Relaxed structures: Sc3In2Te6

Films of Sc3In2Te6 with (110) faces were cut to different thicknesses. Each has the bulk's composition, and bare surfaces. Indices refer to the conventional cell of the ordered crystal (C2/m). The in-plane lattice was held at the bulk's, and all atoms relaxed.

The (110) surface of Sc3In2Te6 (C2/m), 5.9 Å film, relaxed in r2SCAN:
11
Lattice="7.9551 -0.0201 0 -1.1035 7.1898 0 0 0 17.856" pbc="T T F"
Te 5.037 4.513 6.32
Sc 5.915 6.963 7.346
Te 0.235 2.374 7.489
In 2.357 4.995 7.615
Te 4.482 0.758 8.174
Sc 5.776 3.323 8.928
Te -0.886 5.909 9.682
In 1.239 1.672 10.241
Te 3.361 4.293 10.367
Sc 4.533 6.874 10.51
Te 6.514 2.134 11.536

The (110) surface of Sc3In2Te6 (C2/m), 5.9 Å film, relaxed in PBEsol:
11
Lattice="7.9168 0 0 -1.0804 7.0341 0 0 0 17.856" pbc="T T F"
Te 4.928 4.402 6.365
Sc 5.83 6.84 7.342
Te 0.175 2.373 7.412
In 2.323 4.869 7.749
Te 4.402 0.749 8.257
Sc 5.756 3.267 8.928
Te -0.807 5.784 9.599
In 1.272 1.665 10.107
Te 3.42 4.16 10.444
Sc 4.602 6.727 10.514
Te 6.584 2.132 11.491

The (110) surface of Sc3In2Te6 (C2/m), 17.8 Å film, relaxed in r2SCAN:
33
Lattice="7.9551 -0.0201 0 -1.1035 7.1898 0 0 0 29.7365" pbc="T T F"
Te 5.192 4.555 6.217
Te 0.411 2.301 7.254
In 2.401 5.107 7.414
Sc 5.973 6.954 7.384
Te 4.658 0.741 8.405
Sc 6.018 3.362 8.714
Te -0.692 5.917 9.598
In 1.764 1.569 9.792
Te 3.616 4.13 10.271
Sc 4.736 6.821 10.887
Te 7.106 2.247 11.303
Te 3.479 0.543 12.358
Sc 4.715 3.137 12.862
Te 5.889 5.779 13.345
In 0.725 1.335 13.847
Te 2.376 4.023 14.419
Sc 3.596 6.667 14.868
Te 5.92 2.121 15.317
In -0.384 4.829 15.889
Te 2.407 0.364 16.391
Sc 3.58 3.007 16.874
Te 4.817 5.6 17.378
Te 1.19 3.897 18.434
Sc 2.456 6.513 18.85
Te 4.679 2.014 19.466
In 6.532 4.575 19.944
Te 1.033 0.247 20.138
Sc 2.277 2.781 21.023
Te 3.637 5.403 21.331
In 5.895 1.037 22.322
Sc 1.219 6.379 22.353
Te -0.071 3.863 22.482
Te 3.103 1.589 23.519

The (110) surface of Sc3In2Te6 (C2/m), 17.8 Å film, relaxed in PBEsol:
33
Lattice="7.9168 0 0 -1.0804 7.0341 0 0 0 29.7365" pbc="T T F"
Te 5.026 4.439 6.381
Te 0.285 2.309 7.35
Sc 5.86 6.827 7.502
In 2.305 4.961 7.662
Te 4.541 0.73 8.541
Sc 5.903 3.305 8.852
Te -0.713 5.781 9.674
In 1.699 1.532 9.843
Te 3.543 4.051 10.4
Sc 4.692 6.689 10.97
Te 7.041 2.232 11.379
Te 3.423 0.524 12.409
Sc 4.683 3.067 12.916
Te 5.889 5.669 13.378
In 0.717 1.305 13.859
Te 2.348 3.945 14.412
Sc 3.595 6.534 14.868
Te 5.923 2.088 15.324
In -0.363 4.729 15.877
Te 2.382 0.364 16.359
Sc 3.587 2.966 16.821
Te 4.848 5.509 17.328
Te 1.229 3.802 18.357
Sc 2.498 6.378 18.766
Te 4.728 1.983 19.337
In 6.571 4.501 19.893
Te 1.066 0.252 20.062
Sc 2.368 2.728 20.884
Te 3.729 5.303 21.195
In 5.965 1.072 22.075
Sc 1.331 6.241 22.235
Te 0.069 3.725 22.386
Te 3.244 1.594 23.356
